Relaxed structures: NaBaTiNbO6

In NaBaTiNbO6, every Na atom was replaced by Li or K. Each began in the structure of NaBaTiNbO6, and the atoms and the lattice relaxed within its symmetry.

NaBaTiNbO6 (F-43m), unstable to distortion according to a learned potential, relaxed in r2SCAN (VASP):
{"group": "F-43m", "cell": {"a": 7.943}, "sites": [["Ba", "4b", 0, 0, 0.5], ["Na", "4a", 0, 0, 0], ["Nb", "4d", 0.25, 0.25, 0.75], ["O", "24g", 0.001, 0.25, 0.25], ["Ti", "4c", 0.25, 0.25, 0.25]]}

NaBaTiNbO6 (F-43m), unstable to distortion according to a learned potential, relaxed in PBEsol (VASP):
{"group": "F-43m", "cell": {"a": 7.912}, "sites": [["Ba", "4b", 0, 0, 0.5], ["Na", "4a", 0, 0, 0], ["Nb", "4d", 0.25, 0.25, 0.75], ["O", "24g", 0.0012, 0.25, 0.25], ["Ti", "4c", 0.25, 0.25, 0.25]]}

LiBaTiNbO6 (F-43m), unstable to distortion according to a learned potential, relaxed in PBEsol (VASP):
{"group": "F-43m", "cell": {"a": 7.893}, "sites": [["Ba", "4b", 0, 0, 0.5], ["Li", "4a", 0, 0, 0], ["Nb", "4d", 0.25, 0.25, 0.75], ["O", "24g", 0.0013, 0.25, 0.25], ["Ti", "4c", 0.25, 0.25, 0.25]]}

KBaTiNbO6 (F-43m), unstable to distortion according to a learned potential, relaxed in PBEsol (VASP):
{"group": "F-43m", "cell": {"a": 7.958}, "sites": [["Ba", "4b", 0, 0, 0.5], ["K", "4a", 0, 0, 0], ["Nb", "4d", 0.25, 0.25, 0.75], ["O", "24g", 0.001, 0.25, 0.25], ["Ti", "4c", 0.25, 0.25, 0.25]]}
